Relaxed structures: ScSi

In ScSi, one Sc atom in 14 was replaced by Na or Pb. All runs used one cell of 28 atoms, in which the atoms and the lattice relaxed.

Na substituting for Sc in ScSi (Cmcm), 1 in 14, relaxed in r2SCAN:
28
Lattice="6.0322 -4.9583 3.6658 6.0322 4.9583 3.6658 -8.0444 0 3.6683" pbc="T T T"
Sc 0.002 -1.384 2.76
Sc 4.022 -1.386 2.751
Si -2.011 0.791 2.751
Si 2.014 0.829 2.763
Sc 2.011 -3.591 4.597
Sc 6.035 -3.572 4.592
Si -2.022 -0.819 4.571
Si 2.017 -0.823 4.562
Si 6.016 -0.808 4.58
Si -6.034 -0.693 4.585
Sc -4.026 1.386 4.575
Sc -0.002 1.367 4.57
Sc 4.011 1.37 4.583
Si 4.032 4.139 4.596
Si -0.005 -4.129 6.404
Sc 4.021 -1.392 6.416
Sc 0.002 -1.345 6.411
Sc 8.039 -1.345 6.421
Si -2.035 0.754 6.395
Si 2.03 0.768 6.401
Si 6.011 0.768 6.431
Si 10.076 0.754 6.438
Sc -2.013 3.573 6.416
Sc 2.007 3.574 6.407
Sc 4.03 1.37 8.25
Si 2.025 -0.808 8.253
Si 6.024 -0.823 8.271
Na -0.001 1.472 8.25

Na substituting for Sc in ScSi (Cmcm), 1 in 14, relaxed in PBEsol:
28
Lattice="5.9654 -4.9239 3.6415 5.9654 4.9239 3.6415 -7.9548 0 3.6428" pbc="T T T"
Sc 0.003 -1.375 2.74
Sc 3.979 -1.376 2.731
Si -1.989 0.793 2.732
Si 1.991 0.831 2.746
Si -1.998 -0.819 4.54
Si 1.995 -0.822 4.532
Si 5.949 -0.814 4.55
Sc -3.981 1.375 4.545
Sc -0.003 1.358 4.542
Sc 1.99 -3.565 4.563
Sc 5.969 -3.549 4.56
Si -5.966 -0.695 4.553
Sc 3.967 1.362 4.552
Si 3.986 4.105 4.565
Si -0.003 -4.092 6.359
Sc 3.977 -1.381 6.373
Sc 0.002 -1.338 6.368
Sc 7.951 -1.338 6.378
Si -2.014 0.758 6.352
Si 2.01 0.769 6.358
Si 5.943 0.769 6.388
Si 9.968 0.758 6.394
Sc -1.992 3.548 6.374
Sc 1.985 3.549 6.365
Si 2.004 -0.814 8.197
Si 5.958 -0.822 8.214
Sc 3.986 1.362 8.195
Na -0.001 1.466 8.195

Na substituting for Sc in ScSi (Cmcm), 1 in 14, relaxed in HISS:
28
Lattice="6.0148 -4.9424 3.64 6.0148 4.9424 3.64 -8.0223 0 3.6443" pbc="T T T"
Sc 0.002 -1.382 2.744
Sc 4.01 -1.382 2.734
Si -2.006 0.794 2.732
Si 2.009 0.829 2.744
Si -2.018 -0.819 4.538
Si 2.012 -0.825 4.53
Si 5.999 -0.805 4.547
Sc -4.016 1.383 4.545
Sc -0.001 1.366 4.537
Sc 2.004 -3.576 4.567
Sc 6.019 -3.559 4.559
Si -6.017 -0.692 4.554
Sc 3.999 1.369 4.553
Si 4.021 4.124 4.566
Si -0.007 -4.114 6.36
Sc 4.009 -1.387 6.372
Sc 0.001 -1.342 6.365
Sc 8.016 -1.342 6.379
Si -2.027 0.747 6.352
Si 10.044 0.747 6.392
Si 2.021 0.768 6.36
Si 5.996 0.768 6.384
Sc -2.008 3.56 6.37
Sc 2.001 3.561 6.36
Si 2.018 -0.805 8.197
Si 6.005 -0.825 8.214
Sc 4.018 1.369 8.191
Na -0.003 1.47 8.194

Na substituting for Sc in ScSi (Cmcm), 1 in 14, relaxed in HSE06:
28
Lattice="6.0229 -4.9542 3.6513 6.0229 4.9542 3.6513 -8.0327 0 3.6549" pbc="T T T"
Sc 4.016 -1.386 2.742
Si -2.009 0.799 2.74
Sc 0.002 -1.386 2.751
Si 2.012 0.834 2.753
Si 2.014 -0.83 4.544
Sc 2.007 -3.585 4.58
Sc 6.027 -3.568 4.573
Si -2.02 -0.823 4.552
Si 6.007 -0.812 4.561
Si -6.025 -0.696 4.568
Sc -4.021 1.386 4.558
Sc -0.002 1.369 4.552
Sc 4.005 1.372 4.567
Si 4.026 4.131 4.58
Si -0.006 -4.12 6.378
Sc 4.014 -1.39 6.391
Sc 0.002 -1.345 6.385
Sc 8.027 -1.345 6.398
Si -2.031 0.753 6.371
Si 2.025 0.773 6.379
Si 6.004 0.773 6.404
Si 10.059 0.753 6.412
Sc -2.01 3.568 6.39
Sc 2.003 3.568 6.381
Si 2.021 -0.812 8.222
Si 6.014 -0.83 8.239
Sc 4.023 1.372 8.216
Na -0.002 1.475 8.219

Pb substituting for Sc in ScSi (Cmcm), 1 in 14, relaxed in r2SCAN:
28
Lattice="6.0656 -4.9723 3.6764 6.0656 4.9723 3.6764 -8.0867 0 3.6751" pbc="T T T"
Sc 4.026 -1.404 2.734
Sc 0.01 -1.399 2.762
Si -2.022 0.763 2.757
Si 2.025 0.868 2.801
Sc 2.026 -3.614 4.592
Sc 6.061 -3.581 4.616
Si 5.999 -0.851 4.583
Si -2.031 -0.843 4.575
Si 2.024 -0.835 4.561
Si -6.065 -0.57 4.594
Sc -4.039 1.391 4.574
Sc -0.003 1.358 4.598
Sc 4.037 1.364 4.594
Si 4.054 4.129 4.614
Si -0.002 -4.104 6.389
Sc 4.044 -1.424 6.433
Sc 8.081 -1.299 6.395
Si -2.098 0.731 6.383
Si 2.095 0.738 6.393
Sc 2.013 3.573 6.428
Sc 0.008 -1.299 6.471
Si 5.993 0.738 6.473
Si 10.186 0.731 6.483
Sc -2.003 3.569 6.456
Si 2.089 -0.851 8.283
Si 6.064 -0.835 8.306
Sc 4.051 1.364 8.272
Pb 0.001 1.593 8.271

Pb substituting for Sc in ScSi (Cmcm), 1 in 14, relaxed in PBEsol:
28
Lattice="5.9951 -4.9353 3.6524 5.9951 4.9353 3.6524 -7.9917 0 3.6495" pbc="T T T"
Sc 0.012 -1.39 2.741
Sc 3.98 -1.395 2.712
Si -1.998 0.767 2.738
Si 2.001 0.871 2.785
Si -2.003 -0.842 4.543
Si 2.001 -0.835 4.531
Sc -3.995 1.381 4.541
Sc 2.003 -3.587 4.557
Sc 5.995 -3.555 4.587
Si 5.926 -0.851 4.552
Si -5.993 -0.576 4.563
Sc -0.003 1.348 4.571
Sc 3.992 1.357 4.56
Si 4.003 4.093 4.585
Si -0.001 -4.064 6.343
Si -2.079 0.736 6.337
Si 2.078 0.739 6.35
Sc 3.998 -1.412 6.39
Sc 0.009 -1.29 6.429
Sc 7.986 -1.29 6.351
Si 5.917 0.739 6.431
Si 10.074 0.736 6.443
Sc -1.98 3.54 6.417
Sc 1.988 3.546 6.388
Si 2.069 -0.851 8.229
Sc 4.003 1.357 8.22
Pb 0.002 1.561 8.215
Si 5.994 -0.835 8.25

Pb substituting for Sc in ScSi (Cmcm), 1 in 14, relaxed in HISS:
28
Lattice="6.0516 -4.9541 3.6493 6.0516 4.9541 3.6493 -8.0682 0 3.6483" pbc="T T T"
Sc 0.009 -1.396 2.743
Sc 4.017 -1.399 2.716
Si -2.017 0.762 2.736
Si 2.022 0.867 2.781
Si -2.029 -0.845 4.543
Si 2.019 -0.835 4.528
Si 5.989 -0.844 4.549
Sc -4.03 1.387 4.542
Sc 2.021 -3.597 4.559
Sc 6.048 -3.568 4.58
Si -6.051 -0.576 4.561
Sc -0.003 1.357 4.563
Sc 4.029 1.361 4.563
Si 4.046 4.109 4.58
Si -0.004 -4.087 6.341
Sc 8.063 -1.295 6.35
Si -2.087 0.728 6.336
Si 2.085 0.737 6.347
Sc 4.035 -1.419 6.386
Sc 0.006 -1.295 6.422
Si 5.984 0.737 6.425
Si 10.156 0.728 6.435
Sc -1.999 3.555 6.407
Sc 2.009 3.558 6.38
Si 2.081 -0.844 8.223
Si 6.05 -0.835 8.244
Sc 4.04 1.361 8.208
Pb 0.001 1.59 8.21

Pb substituting for Sc in ScSi (Cmcm), 1 in 14, relaxed in HSE06:
28
Lattice="6.0591 -4.9671 3.6622 6.0591 4.9671 3.6622 -8.0779 0 3.6607" pbc="T T T"
Sc 4.023 -1.402 2.725
Si -2.019 0.768 2.746
Sc 0.01 -1.4 2.752
Si 2.024 0.873 2.791
Si 2.022 -0.841 4.542
Sc 2.023 -3.607 4.574
Sc 6.057 -3.576 4.598
Si -2.03 -0.849 4.557
Si 5.995 -0.85 4.564
Si -6.058 -0.579 4.576
Sc -4.036 1.391 4.556
Sc -0.003 1.36 4.58
Sc 4.036 1.365 4.578
Si 4.05 4.118 4.597
Si -0.004 -4.094 6.363
Sc 4.04 -1.423 6.408
Sc 0.007 -1.298 6.446
Sc 8.072 -1.298 6.371
Si -2.093 0.734 6.355
Si 2.091 0.742 6.367
Si 5.988 0.742 6.45
Sc -2.003 3.565 6.43
Sc 2.011 3.567 6.402
Si 10.173 0.734 6.461
Sc 4.044 1.365 8.239
Pb 0.001 1.584 8.239
Si 2.085 -0.85 8.252
Si 6.057 -0.841 8.274
